Relaxed structures: Si3Ge3N8

In Si3Ge3N8, one Ge atom in 6 (site 2 of 3) was replaced by In or Bi. All runs used one cell of 28 atoms, in which the atoms and the lattice relaxed.

In substituting for Ge (site 2 of 3) in Si3Ge3N8 (Pm), 1 in 6, spin-polarized, relaxed in PBEsol:
28
Lattice="0 0 6.0482 4.0331 6.8632 0 -3.9361 6.8067 0" pbc="T T T"
N -1.082 2.254 0.756
N 2.38 4.725 0.756
N -1.373 6.496 0.756
Si 1.562 7.986 0.756
Ge -1.66 8.328 0.756
N 0.086 8.87 0.756
In 0.395 10.885 0.756
Si -0.257 2.767 2.272
N -0.067 4.503 2.303
Ge 1.621 5.25 2.282
Si -1.361 5.655 2.31
N 1.592 7.117 2.292
N -2.584 8.854 2.268
N 1.233 11.656 2.398
N -1.057 2.25 3.78
N 2.496 4.676 3.78
N -1.206 6.636 3.78
Si 1.555 8.065 3.78
Ge -1.591 8.456 3.78
N 0.155 9.144 3.78
Ge 0.343 11.004 3.78
N 1.233 11.656 5.162
Si -0.257 2.767 5.288
N -0.067 4.503 5.258
Ge 1.621 5.25 5.279
Si -1.361 5.655 5.251
N 1.592 7.117 5.268
N -2.584 8.854 5.293

Bi substituting for Ge (site 2 of 3) in Si3Ge3N8 (Pm), 1 in 6, spin-polarized, relaxed in PBEsol:
28
Lattice="0 0 6.0803 4.0489 6.8961 0 -3.8722 6.7938 0" pbc="T T T"
N -1.094 2.247 0.76
N 2.41 4.638 0.76
N -1.313 6.497 0.76
Si 1.613 7.927 0.76
Ge -1.628 8.325 0.76
N 0.125 8.779 0.76
Bi 0.605 10.876 0.76
Si -0.252 2.756 2.291
N -0.079 4.493 2.302
Ge 1.633 5.21 2.289
Si -1.298 5.717 2.34
N 1.691 7.078 2.308
N -2.53 8.832 2.284
N -2.873 5.059 2.484
N -1.06 2.256 3.8
N 2.447 4.571 3.8
N -1.061 6.693 3.8
Si 1.609 8.041 3.8
Ge -1.503 8.515 3.8
N 0.255 9.18 3.8
Ge 0.388 11.034 3.8
N -2.873 5.059 5.116
Si -0.252 2.756 5.31
N -0.079 4.493 5.299
Ge 1.633 5.21 5.311
Si -1.298 5.717 5.261
N 1.691 7.078 5.292
N -2.53 8.832 5.316
